Relaxed structures: Al2PAs

In Al2PAs, every As atom was replaced by N or Sb. Each began in the structure of Al2PAs, and the atoms and the lattice relaxed within its symmetry.

Al2PAs (P-4m2), relaxed in r2SCAN+rVV10 (VASP):
{"group": "P-4m2", "cell": {"a": 3.933, "c": 5.565}, "sites": [["Al", "2g", 0, 0.5, 0.2416], ["As", "1d", 0, 0, 0.5], ["P", "1b", 0.5, 0.5, 0]]}

Al2PN (P-4m2), relaxed in PBEsol (Quantum ESPRESSO):
{"group": "P-4m2", "cell": {"a": 3.478, "c": 4.881}, "sites": [["Al", "2g", 0, 0.5, 0.3053], ["N", "1d", 0, 0, 0.5], ["P", "1b", 0.5, 0.5, 0]]}

Al2PN (P-4m2), relaxed in r2SCAN+rVV10 (VASP):
{"group": "P-4m2", "cell": {"a": 3.474, "c": 4.871}, "sites": [["Al", "2g", 0, 0.5, 0.3036], ["N", "1d", 0, 0, 0.5], ["P", "1b", 0.5, 0.5, 0]]}

Al2PSb (P-4m2), relaxed in r2SCAN+rVV10 (VASP):
{"group": "P-4m2", "cell": {"a": 4.103, "c": 5.826}, "sites": [["Al", "2g", 0, 0.5, 0.2216], ["P", "1b", 0.5, 0.5, 0], ["Sb", "1d", 0, 0, 0.5]]}

Al2PSb (P-4m2), held on the lattice of Al2PAs, relaxed in PBEsol (Quantum ESPRESSO):
{"group": "P-4m2", "cell": {"a": 3.941, "c": 5.57}, "sites": [["Al", "2g", 0, 0.5, 0.2195], ["P", "1b", 0.5, 0.5, 0], ["Sb", "1d", 0, 0, 0.5]]}

Al2PSb (P-4m2), held on the lattice of Al2PAs, relaxed in PBE (VASP):
{"group": "P-4m2", "cell": {"a": 3.972, "c": 5.616}, "sites": [["Al", "2g", 0, 0.5, 0.2188], ["P", "1b", 0.5, 0.5, 0], ["Sb", "1d", 0, 0, 0.5]]}

Al2PSb (P-4m2), held on the lattice of Al2PAs, relaxed in r2SCAN+rVV10 (VASP):
{"group": "P-4m2", "cell": {"a": 3.934, "c": 5.562}, "sites": [["Al", "2g", 0, 0.5, 0.2189], ["P", "1b", 0.5, 0.5, 0], ["Sb", "1d", 0, 0, 0.5]]}
